Relaxed structures: Y3Sc3In2N8

In Y3Sc3In2N8, every Sc atom was replaced by Al or Ga. Each began in the structure of Y3Sc3In2N8, and the atoms and the lattice relaxed within its symmetry.

Y3Sc3In2N8 (P2/m), relaxed in HSE06 (VASP):
{"group": "P2/m", "cell": {"a": 5.729, "b": 3.319, "c": 10.935, "beta": 99.1}, "sites": [["In", "1c", 0, 0, 0.5], ["In", "1d", 0.5, 0, 0], ["N", "2m", 0.123, 0, 0.8768], ["N", "2m", 0.3744, 0, 0.6337], ["N", "2n", 0.1138, 0.5, 0.3724], ["N", "2n", 0.3741, 0.5, 0.1218], ["Sc", "1b", 0, 0.5, 0], ["Sc", "2n", 0.2499, 0.5, 0.7534], ["Y", "1h", 0.5, 0.5, 0.5], ["Y", "2m", 0.2469, 0, 0.2455]]}

Y3Al3In2N8 (P2/m), unstable to distortion according to a learned potential, relaxed in HSE06 (VASP):
{"group": "P2/m", "cell": {"a": 5.61, "b": 3.227, "c": 10.794, "beta": 98.36}, "sites": [["Al", "1b", 0, 0.5, 0], ["Al", "2n", 0.2045, 0.5, 0.7401], ["In", "1c", 0, 0, 0.5], ["In", "1d", 0.5, 0, 0], ["N", "2m", 0.1531, 0, 0.855], ["N", "2m", 0.3664, 0, 0.6366], ["N", "2n", 0.1105, 0.5, 0.3705], ["N", "2n", 0.3068, 0.5, 0.0958], ["Y", "1h", 0.5, 0.5, 0.5], ["Y", "2m", 0.2512, 0, 0.2363]]}

Y3Ga3In2N8 (P2/m), unstable to distortion according to a learned potential, relaxed in PBEsol (VASP):
{"group": "P2/m", "cell": {"a": 5.592, "b": 3.295, "c": 10.968, "beta": 99.17}, "sites": [["Ga", "1b", 0, 0.5, 0], ["Ga", "2n", 0.2158, 0.5, 0.7398], ["In", "1c", 0, 0, 0.5], ["In", "1d", 0.5, 0, 0], ["N", "2m", 0.1717, 0, 0.8519], ["N", "2m", 0.3782, 0, 0.6308], ["N", "2n", 0.1135, 0.5, 0.372], ["N", "2n", 0.3058, 0.5, 0.0985], ["Y", "1h", 0.5, 0.5, 0.5], ["Y", "2m", 0.2447, 0, 0.2382]]}

Y3Ga3In2N8 (P2/m), unstable to distortion according to a learned potential, relaxed in r2SCAN (VASP):
{"group": "P2/m", "cell": {"a": 5.631, "b": 3.306, "c": 11.034, "beta": 99.4}, "sites": [["Ga", "1b", 0, 0.5, 0], ["Ga", "2n", 0.2151, 0.5, 0.7393], ["In", "1c", 0, 0, 0.5], ["In", "1d", 0.5, 0, 0], ["N", "2m", 0.1728, 0, 0.8513], ["N", "2m", 0.3768, 0, 0.6307], ["N", "2n", 0.1122, 0.5, 0.3724], ["N", "2n", 0.3047, 0.5, 0.0979], ["Y", "1h", 0.5, 0.5, 0.5], ["Y", "2m", 0.2437, 0, 0.2381]]}

Y3Al3In2N8 (P2/m), held on the lattice of Y3Sc3In2N8, relaxed in HSE06 (VASP):
{"group": "P2/m", "cell": {"a": 5.729, "b": 3.319, "c": 10.935, "beta": 99.1}, "sites": [["Al", "1b", 0, 0.5, 0], ["Al", "2n", 0.2017, 0.5, 0.7385], ["In", "1c", 0, 0, 0.5], ["In", "1d", 0.5, 0, 0], ["N", "2m", 0.1591, 0, 0.8513], ["N", "2m", 0.3696, 0, 0.6337], ["N", "2n", 0.1085, 0.5, 0.3701], ["N", "2n", 0.301, 0.5, 0.0956], ["Y", "1h", 0.5, 0.5, 0.5], ["Y", "2m", 0.2475, 0, 0.2363]]}

Y3Al3In2N8 (P2/m), held on the lattice of Y3Sc3In2N8, relaxed in PBEsol (VASP):
{"group": "P2/m", "cell": {"a": 5.711, "b": 3.312, "c": 10.893, "beta": 98.89}, "sites": [["Al", "1b", 0, 0.5, 0], ["Al", "2n", 0.2044, 0.5, 0.7395], ["In", "1c", 0, 0, 0.5], ["In", "1d", 0.5, 0, 0], ["N", "2m", 0.1564, 0, 0.853], ["N", "2m", 0.3706, 0, 0.6351], ["N", "2n", 0.1095, 0.5, 0.3697], ["N", "2n", 0.3044, 0.5, 0.0968], ["Y", "1h", 0.5, 0.5, 0.5], ["Y", "2m", 0.2491, 0, 0.2364]]}

Y3Al3In2N8 (P2/m), held on the lattice of Y3Sc3In2N8, relaxed in r2SCAN (VASP):
{"group": "P2/m", "cell": {"a": 5.751, "b": 3.333, "c": 10.975, "beta": 99.05}, "sites": [["Al", "1b", 0, 0.5, 0], ["Al", "2n", 0.201, 0.5, 0.7385], ["In", "1c", 0, 0, 0.5], ["In", "1d", 0.5, 0, 0], ["N", "2m", 0.1595, 0, 0.8505], ["N", "2m", 0.3696, 0, 0.6339], ["N", "2n", 0.1077, 0.5, 0.3697], ["N", "2n", 0.3, 0.5, 0.0951], ["Y", "1h", 0.5, 0.5, 0.5], ["Y", "2m", 0.2487, 0, 0.2362]]}
